Relaxed structures: GdPd2Si2

A uniaxial stress strained GdPd2Si2 along [001]. Positive strain is tensile. The atoms and the rest of the lattice relaxed, so that the only stress is the imposed one.

GdPd2Si2 (I4/mmm), spin-polarized, relaxed in PBEsol (our DFT code):
{"group": "I4/mmm", "cell": {"a": 4.11, "c": 9.936}, "sites": [["Gd", "2a", 0, 0, 0], ["Pd", "4d", 0, 0.5, 0.25], ["Si", "4e", 0, 0, 0.383]]}

GdPd2Si2 (I4/mmm), spin-polarized, relaxed in optPBE-vdW (VASP):
{"group": "I4/mmm", "cell": {"a": 4.198, "c": 10.002}, "sites": [["Gd", "2a", 0, 0, 0], ["Pd", "4d", 0, 0.5, 0.25], ["Si", "4e", 0, 0, 0.3832]]}

GdPd2Si2 (I4/mmm), spin-polarized, relaxed in r2SCAN (VASP):
{"group": "I4/mmm", "cell": {"a": 4.157, "c": 9.943}, "sites": [["Gd", "2a", 0, 0, 0], ["Pd", "4d", 0, 0.5, 0.25], ["Si", "4e", 0, 0, 0.3826]]}

GdPd2Si2 (I4/mmm), spin-polarized, relaxed in HSE06 (our DFT code):
{"group": "I4/mmm", "cell": {"a": 4.176, "c": 9.851}, "sites": [["Gd", "2a", 0, 0, 0], ["Pd", "4d", 0, 0.5, 0.25], ["Si", "4e", 0, 0, 0.3811]]}

GdPd2Si2 (I4/mmm), spin-polarized, relaxed in HSE03 (our DFT code):
{"group": "I4/mmm", "cell": {"a": 4.174, "c": 9.871}, "sites": [["Gd", "2a", 0, 0, 0], ["Pd", "4d", 0, 0.5, 0.25], ["Si", "4e", 0, 0, 0.3813]]}

GdPd2Si2 (I4/mmm), -1.5% uniaxial strain along [001], spin-polarized, relaxed in PBEsol (our DFT code):
{"group": "I4/mmm", "cell": {"a": 4.137, "c": 9.787}, "sites": [["Gd", "2a", 0, 0, 0], ["Pd", "4d", 0, 0.5, 0.25], ["Si", "4e", 0, 0, 0.3817]]}

GdPd2Si2 (I4/mmm), -1.5% uniaxial strain along [001], spin-polarized, relaxed in optPBE-vdW (VASP):
{"group": "I4/mmm", "cell": {"a": 4.228, "c": 9.852}, "sites": [["Gd", "2a", 0, 0, 0], ["Pd", "4d", 0, 0.5, 0.25], ["Si", "4e", 0, 0, 0.3817]]}

GdPd2Si2 (I4/mmm), -1.5% uniaxial strain along [001], spin-polarized, relaxed in r2SCAN (VASP):
{"group": "I4/mmm", "cell": {"a": 4.185, "c": 9.793}, "sites": [["Gd", "2a", 0, 0, 0], ["Pd", "4d", 0, 0.5, 0.25], ["Si", "4e", 0, 0, 0.3813]]}

GdPd2Si2 (I4/mmm), -1.5% uniaxial strain along [001], spin-polarized, relaxed in HSE06 (our DFT code):
{"group": "I4/mmm", "cell": {"a": 4.199, "c": 9.711}, "sites": [["Gd", "2a", 0, 0, 0], ["Pd", "4d", 0, 0.5, 0.25], ["Si", "4e", 0, 0, 0.3799]]}

GdPd2Si2 (I4/mmm), -1.5% uniaxial strain along [001], spin-polarized, relaxed in HSE03 (our DFT code):
{"group": "I4/mmm", "cell": {"a": 4.199, "c": 9.729}, "sites": [["Gd", "2a", 0, 0, 0], ["Pd", "4d", 0, 0.5, 0.25], ["Si", "4e", 0, 0, 0.3801]]}

GdPd2Si2 (I4/mmm), -3% uniaxial strain along [001], spin-polarized, relaxed in PBEsol (our DFT code):
{"group": "I4/mmm", "cell": {"a": 4.167, "c": 9.638}, "sites": [["Gd", "2a", 0, 0, 0], ["Pd", "4d", 0, 0.5, 0.25], ["Si", "4e", 0, 0, 0.3802]]}

GdPd2Si2 (I4/mmm), -3% uniaxial strain along [001], spin-polarized, relaxed in optPBE-vdW (VASP):
{"group": "I4/mmm", "cell": {"a": 4.257, "c": 9.702}, "sites": [["Gd", "2a", 0, 0, 0], ["Pd", "4d", 0, 0.5, 0.25], ["Si", "4e", 0, 0, 0.3804]]}

GdPd2Si2 (I4/mmm), -3% uniaxial strain along [001], spin-polarized, relaxed in r2SCAN (VASP):
{"group": "I4/mmm", "cell": {"a": 4.212, "c": 9.644}, "sites": [["Gd", "2a", 0, 0, 0], ["Pd", "4d", 0, 0.5, 0.25], ["Si", "4e", 0, 0, 0.38]]}

GdPd2Si2 (I4/mmm), -3% uniaxial strain along [001], spin-polarized, relaxed in HSE06 (our DFT code):
{"group": "I4/mmm", "cell": {"a": 4.223, "c": 9.563}, "sites": [["Gd", "2a", 0, 0, 0], ["Pd", "4d", 0, 0.5, 0.25], ["Si", "4e", 0, 0, 0.3789]]}

GdPd2Si2 (I4/mmm), -3% uniaxial strain along [001], spin-polarized, relaxed in HSE03 (our DFT code):
{"group": "I4/mmm", "cell": {"a": 4.223, "c": 9.58}, "sites": [["Gd", "2a", 0, 0, 0], ["Pd", "4d", 0, 0.5, 0.25], ["Si", "4e", 0, 0, 0.379]]}

GdPd2Si2 (I4/mmm), -4.5% uniaxial strain along [001], spin-polarized, relaxed in PBEsol (our DFT code):
{"group": "I4/mmm", "cell": {"a": 4.197, "c": 9.489}, "sites": [["Gd", "2a", 0, 0, 0], ["Pd", "4d", 0, 0.5, 0.25], ["Si", "4e", 0, 0, 0.3788]]}

GdPd2Si2 (I4/mmm), -4.5% uniaxial strain along [001], spin-polarized, relaxed in optPBE-vdW (VASP):
{"group": "I4/mmm", "cell": {"a": 4.285, "c": 9.552}, "sites": [["Gd", "2a", 0, 0, 0], ["Pd", "4d", 0, 0.5, 0.25], ["Si", "4e", 0, 0, 0.3791]]}

GdPd2Si2 (I4/mmm), -4.5% uniaxial strain along [001], spin-polarized, relaxed in r2SCAN (VASP):
{"group": "I4/mmm", "cell": {"a": 4.239, "c": 9.494}, "sites": [["Gd", "2a", 0, 0, 0], ["Pd", "4d", 0, 0.5, 0.25], ["Si", "4e", 0, 0, 0.3787]]}

GdPd2Si2 (I4/mmm), -4.5% uniaxial strain along [001], spin-polarized, relaxed in HSE06 (our DFT code):
{"group": "I4/mmm", "cell": {"a": 4.251, "c": 9.415}, "sites": [["Gd", "2a", 0, 0, 0], ["Pd", "4d", 0, 0.5, 0.25], ["Si", "4e", 0, 0, 0.3777]]}

GdPd2Si2 (I4/mmm), -4.5% uniaxial strain along [001], spin-polarized, relaxed in HSE03 (our DFT code):
{"group": "I4/mmm", "cell": {"a": 4.251, "c": 9.432}, "sites": [["Gd", "2a", 0, 0, 0], ["Pd", "4d", 0, 0.5, 0.25], ["Si", "4e", 0, 0, 0.3778]]}

GdPd2Si2 (I4/mmm), -4.5% uniaxial strain along [001], other dimensions held, spin-polarized, relaxed in PBEsol (our DFT code):
{"group": "I4/mmm", "cell": {"a": 4.11, "c": 9.489}, "sites": [["Gd", "2a", 0, 0, 0], ["Pd", "4d", 0, 0.5, 0.25], ["Si", "4e", 0, 0, 0.381]]}

GdPd2Si2 (I4/mmm), -4.5% uniaxial strain along [001], other dimensions held, spin-polarized, relaxed in optPBE-vdW (VASP):
{"group": "I4/mmm", "cell": {"a": 4.198, "c": 9.552}, "sites": [["Gd", "2a", 0, 0, 0], ["Pd", "4d", 0, 0.5, 0.25], ["Si", "4e", 0, 0, 0.3809]]}

GdPd2Si2 (I4/mmm), -4.5% uniaxial strain along [001], other dimensions held, spin-polarized, relaxed in r2SCAN (VASP):
{"group": "I4/mmm", "cell": {"a": 4.157, "c": 9.494}, "sites": [["Gd", "2a", 0, 0, 0], ["Pd", "4d", 0, 0.5, 0.25], ["Si", "4e", 0, 0, 0.3805]]}

GdPd2Si2 (I4/mmm), -4.5% uniaxial strain along [001], other dimensions held, spin-polarized, relaxed in HSE06 (our DFT code):
{"group": "I4/mmm", "cell": {"a": 4.174, "c": 9.415}, "sites": [["Gd", "2a", 0, 0, 0], ["Pd", "4d", 0, 0.5, 0.25], ["Si", "4e", 0, 0, 0.3792]]}

GdPd2Si2 (I4/mmm), -4.5% uniaxial strain along [001], other dimensions held, spin-polarized, relaxed in HSE03 (our DFT code):
{"group": "I4/mmm", "cell": {"a": 4.173, "c": 9.432}, "sites": [["Gd", "2a", 0, 0, 0], ["Pd", "4d", 0, 0.5, 0.25], ["Si", "4e", 0, 0, 0.3793]]}
